Relaxed structures: Ba4Bi2S

Hydrostatic pressure was applied to Ba4Bi2S. The atoms and the lattice relaxed at each pressure.

Ba4Bi2S (I4/mmm), unstable to distortion according to a learned potential, relaxed in SG4 (VASP):
{"group": "I4/mmm", "cell": {"a": 5.759, "c": 18.188}, "sites": [["Ba", "4c", 0, 0.5, 0], ["Ba", "4e", 0, 0, 0.3231], ["Bi", "4e", 0, 0, 0.1322], ["S", "2b", 0, 0, 0.5]]}

Ba4Bi2S (I4/mmm), unstable to distortion according to a learned potential, relaxed in r2SCAN+D4 (VASP):
{"group": "I4/mmm", "cell": {"a": 5.821, "c": 18.413}, "sites": [["Ba", "4c", 0, 0.5, 0], ["Ba", "4e", 0, 0, 0.3225], ["Bi", "4e", 0, 0, 0.1331], ["S", "2b", 0, 0, 0.5]]}

Ba4Bi2S (I4/mmm), at 1.5 GPa, relaxed in HSE06 (VASP):
{"group": "I4/mmm", "cell": {"a": 5.734, "c": 18.147}, "sites": [["Ba", "4c", 0, 0.5, 0], ["Ba", "4e", 0, 0, 0.3225], ["Bi", "4e", 0, 0, 0.133], ["S", "2b", 0, 0, 0.5]]}

Ba4Bi2S (I4/mmm), at 1.5 GPa, relaxed in PBEsol (VASP):
{"group": "I4/mmm", "cell": {"a": 5.675, "c": 17.896}, "sites": [["Ba", "4c", 0, 0.5, 0], ["Ba", "4e", 0, 0, 0.323], ["Bi", "4e", 0, 0, 0.1325], ["S", "2b", 0, 0, 0.5]]}

Ba4Bi2S (I4/mmm), at 1.5 GPa, relaxed in r2SCAN (VASP):
{"group": "I4/mmm", "cell": {"a": 5.747, "c": 18.185}, "sites": [["Ba", "4c", 0, 0.5, 0], ["Ba", "4e", 0, 0, 0.3225], ["Bi", "4e", 0, 0, 0.1332], ["S", "2b", 0, 0, 0.5]]}

Ba4Bi2S (I4/mmm), at 1.5 GPa, relaxed in SG4 (VASP):
{"group": "I4/mmm", "cell": {"a": 5.671, "c": 17.908}, "sites": [["Ba", "4c", 0, 0.5, 0], ["Ba", "4e", 0, 0, 0.3231], ["Bi", "4e", 0, 0, 0.1322], ["S", "2b", 0, 0, 0.5]]}

Ba4Bi2S (I4/mmm), at 3 GPa, relaxed in HSE06 (VASP):
{"group": "I4/mmm", "cell": {"a": 5.658, "c": 17.912}, "sites": [["Ba", "4c", 0, 0.5, 0], ["Ba", "4e", 0, 0, 0.3225], ["Bi", "4e", 0, 0, 0.133], ["S", "2b", 0, 0, 0.5]]}

Ba4Bi2S (I4/mmm), at 3 GPa, relaxed in PBEsol (VASP):
{"group": "I4/mmm", "cell": {"a": 5.602, "c": 17.668}, "sites": [["Ba", "4c", 0, 0.5, 0], ["Ba", "4e", 0, 0, 0.3229], ["Bi", "4e", 0, 0, 0.1324], ["S", "2b", 0, 0, 0.5]]}

Ba4Bi2S (I4/mmm), at 3 GPa, relaxed in r2SCAN (VASP):
{"group": "I4/mmm", "cell": {"a": 5.671, "c": 17.951}, "sites": [["Ba", "4c", 0, 0.5, 0], ["Ba", "4e", 0, 0, 0.3225], ["Bi", "4e", 0, 0, 0.1332], ["S", "2b", 0, 0, 0.5]]}

Ba4Bi2S (I4/mmm), at 3 GPa, relaxed in SG4 (VASP):
{"group": "I4/mmm", "cell": {"a": 5.597, "c": 17.674}, "sites": [["Ba", "4c", 0, 0.5, 0], ["Ba", "4e", 0, 0, 0.323], ["Bi", "4e", 0, 0, 0.1322], ["S", "2b", 0, 0, 0.5]]}

Ba4Bi2S (I4/mmm), at 4.5 GPa, relaxed in HSE06 (VASP):
{"group": "I4/mmm", "cell": {"a": 5.593, "c": 17.708}, "sites": [["Ba", "4c", 0, 0.5, 0], ["Ba", "4e", 0, 0, 0.3225], ["Bi", "4e", 0, 0, 0.1329], ["S", "2b", 0, 0, 0.5]]}

Ba4Bi2S (I4/mmm), at 4.5 GPa, relaxed in PBEsol (VASP):
{"group": "I4/mmm", "cell": {"a": 5.54, "c": 17.473}, "sites": [["Ba", "4c", 0, 0.5, 0], ["Ba", "4e", 0, 0, 0.3229], ["Bi", "4e", 0, 0, 0.1324], ["S", "2b", 0, 0, 0.5]]}

Ba4Bi2S (I4/mmm), at 4.5 GPa, relaxed in r2SCAN (VASP):
{"group": "I4/mmm", "cell": {"a": 5.607, "c": 17.75}, "sites": [["Ba", "4c", 0, 0.5, 0], ["Ba", "4e", 0, 0, 0.3225], ["Bi", "4e", 0, 0, 0.1332], ["S", "2b", 0, 0, 0.5]]}

Ba4Bi2S (I4/mmm), at 4.5 GPa, relaxed in SG4 (VASP):
{"group": "I4/mmm", "cell": {"a": 5.535, "c": 17.475}, "sites": [["Ba", "4c", 0, 0.5, 0], ["Ba", "4e", 0, 0, 0.323], ["Bi", "4e", 0, 0, 0.1322], ["S", "2b", 0, 0, 0.5]]}

Ba4Bi2S (I4/mmm), at 4.5 GPa, relaxed in r2SCAN+D4 (VASP):
{"group": "I4/mmm", "cell": {"a": 5.594, "c": 17.712}, "sites": [["Ba", "4c", 0, 0.5, 0], ["Ba", "4e", 0, 0, 0.3225], ["Bi", "4e", 0, 0, 0.1332], ["S", "2b", 0, 0, 0.5]]}
